Tetragonal ZrTiNb2Ni4Si8 from first principles

This crystal was modelled from TiNbNi2Si4 (P4mm) by replacing 50% of the Ti by Zr in an ordered pattern.

How was it computed?
r2SCAN: meta-GGA DFT (VASP), gave the structure
HSE06: hybrid DFT (VASP), at the r2SCAN geometry
PBEsol: plane-wave DFT (VASP), relaxed for itself
SevenNet-l3i5: machine-learned potential, relaxed for itself

Computing times, on virtual CPUs of a shared Intel Xeon server
Method | k-points | One run
r2SCAN (VASP) | 6×6×6 | not given
r2SCAN (GPAW) | 6×6×6 | 22 min on 8 CPUs
PBEsol (VASP) | 6×6×6 | not given
MS-PBEl (VASP) | 6×6×6 | not given
HSE06 (VASP) | 6×6×6 | not given
SevenNet-l3i5 | n/a | 1 s on 1 CPU
PBEsol+DMFT (w2dynamics) | 8×8×8 | not given
One run is the wall time to compute the 16-atom cell from scratch, at fixed geometry with those k-points, plus any analysis of its bands, orbitals and charges, which differs between methods. HSE06 (VASP) takes its exact exchange from every second k-point along each axis. DMFT's k-points and times are for primitive cells, which can have fewer atoms, and one run covers its bands and all the iterations of its loop.

The properties listed below are for a state with no moment on Ni. HSE06 tends to make a metal's bands too wide and its moments too large, so a GGA is often nearer to measurement. The density of states is a broadened average over interpolated bands, and can be 20% or more from the value at the Fermi level itself.

What does the calculation predict?
Method | Formation energy (eV/atom) | Volume per atom (Å³) | Bulk modulus (GPa) | Density of states within 0.4 eV of E_F (states/eV per atom)
r2SCAN | −0.588 | 14.02 | n/a | 0.60
HSE06 | n/a | n/a | n/a | 0.41
PBEsol | −0.674 | 13.77 | n/a | 0.62
SevenNet-l3i5 | −0.701 | 14.07 | 181 | n/a

It has no band gap in r2SCAN. It has none in HSE06 either. Dynamical mean-field theory (PBEsol+DMFT in w2dynamics; U = 3 eV and J = 0.48 eV on Nb d; U = 8.5 eV and J = 0.93 eV on Ni d; U = 3.7 eV and J = 0.57 eV on Ti d) describes the paramagnet at 600 K. Such results depend on U and J. The paramagnet is a Fermi liquid. It has a mass enhancement of 1.2 and no large unscreened d moment.

What is known of its stability?
At 0 K, SevenNet-l3i5 finds no imaginary vibration in a supercell of 64 atoms. Its r2SCAN energy of mixing from TiNbNi2Si4 and ZrNbNi2Si4 in the P4mm structure is +13 meV/atom.

Where are the atoms?
data_ZrTiNb2Ni4Si8
_symmetry_space_group_name_H-M 'I4mm'
_symmetry_Int_Tables_number 107
_cell_length_a 5.071
_cell_length_b 5.071
_cell_length_c 17.443
_cell_angle_alpha 90
_cell_angle_beta 90
_cell_angle_gamma 90
loop_
_atom_site_label
_atom_site_fract_x
_atom_site_fract_y
_atom_site_fract_z
Si1 0 0 0.2837
Si2 0 0 0.7857
Si3 0 0.5 0.4474
Si4 0.2527 0.2527 0.1205
Zr1 0 0 0.001
Ti1 0 0 0.504
Ni1 0.2487 0.2487 0.3673
Nb1 0 0.5 0.2347